Relaxed structures: PbZnSe2

In PbZnSe2, every Se atom was replaced by S or Te. Each began in the structure of PbZnSe2, and the atoms and the lattice relaxed within its symmetry.

PbZnSe2 (P4/mmm), unstable to distortion according to a learned potential, relaxed in SOGGA (VASP):
{"group": "P4/mmm", "cell": {"a": 4.057, "c": 5.692}, "sites": [["Pb", "1d", 0.5, 0.5, 0.5], ["Se", "1b", 0, 0, 0.5], ["Se", "1c", 0.5, 0.5, 0], ["Zn", "1a", 0, 0, 0]]}

PbZnS2 (P4/mmm), unstable to distortion according to a learned potential, relaxed in SOGGA (VASP):
{"group": "P4/mmm", "cell": {"a": 3.899, "c": 5.475}, "sites": [["Pb", "1d", 0.5, 0.5, 0.5], ["S", "1b", 0, 0, 0.5], ["S", "1c", 0.5, 0.5, 0], ["Zn", "1a", 0, 0, 0]]}

PbZnTe2 (P4/mmm), unstable to distortion according to a learned potential, relaxed in r2SCAN (VASP):
{"group": "P4/mmm", "cell": {"a": 4.391, "c": 6.15}, "sites": [["Pb", "1d", 0.5, 0.5, 0.5], ["Te", "1b", 0, 0, 0.5], ["Te", "1c", 0.5, 0.5, 0], ["Zn", "1a", 0, 0, 0]]}

PbZnTe2 (P4/mmm), unstable to distortion according to a learned potential, relaxed in SOGGA (VASP):
{"group": "P4/mmm", "cell": {"a": 4.31, "c": 6.032}, "sites": [["Pb", "1d", 0.5, 0.5, 0.5], ["Te", "1b", 0, 0, 0.5], ["Te", "1c", 0.5, 0.5, 0], ["Zn", "1a", 0, 0, 0]]}

PbZnS2 (P4/mmm), held on the lattice of PbZnSe2, relaxed in r2SCAN (VASP):
{"group": "P4/mmm", "cell": {"a": 4.12, "c": 5.785}, "sites": [["Pb", "1d", 0.5, 0.5, 0.5], ["S", "1b", 0, 0, 0.5], ["S", "1c", 0.5, 0.5, 0], ["Zn", "1a", 0, 0, 0]]}

PbZnS2 (P4/mmm), held on the lattice of PbZnSe2, relaxed in PBEsol (GPAW):
{"group": "P4/mmm", "cell": {"a": 4.073, "c": 5.716}, "sites": [["Pb", "1d", 0.5, 0.5, 0.5], ["S", "1b", 0, 0, 0.5], ["S", "1c", 0.5, 0.5, 0], ["Zn", "1a", 0, 0, 0]]}

PbZnS2 (P4/mmm), held on the lattice of PbZnSe2, relaxed in SOGGA (VASP):
{"group": "P4/mmm", "cell": {"a": 4.057, "c": 5.692}, "sites": [["Pb", "1d", 0.5, 0.5, 0.5], ["S", "1b", 0, 0, 0.5], ["S", "1c", 0.5, 0.5, 0], ["Zn", "1a", 0, 0, 0]]}
